Relaxed structures: ZrTaC2

In ZrTaC2, every Ta atom was replaced by V or Hf. Each began in the structure of ZrTaC2, and the atoms and the lattice relaxed within its symmetry.

ZrHfC2 (P4/mmm), held on the lattice of ZrTaC2, relaxed in PBEsol (VASP):
{"group": "P4/mmm", "cell": {"a": 3.221, "c": 4.53}, "sites": [["C", "1b", 0, 0, 0.5], ["C", "1c", 0.5, 0.5, 0], ["Hf", "1a", 0, 0, 0], ["Zr", "1d", 0.5, 0.5, 0.5]]}

ZrHfC2 (P4/mmm), held on the lattice of ZrTaC2, relaxed in LDA (GPAW):
{"group": "P4/mmm", "cell": {"a": 3.195, "c": 4.494}, "sites": [["C", "1b", 0, 0, 0.5], ["C", "1c", 0.5, 0.5, 0], ["Hf", "1a", 0, 0, 0], ["Zr", "1d", 0.5, 0.5, 0.5]]}
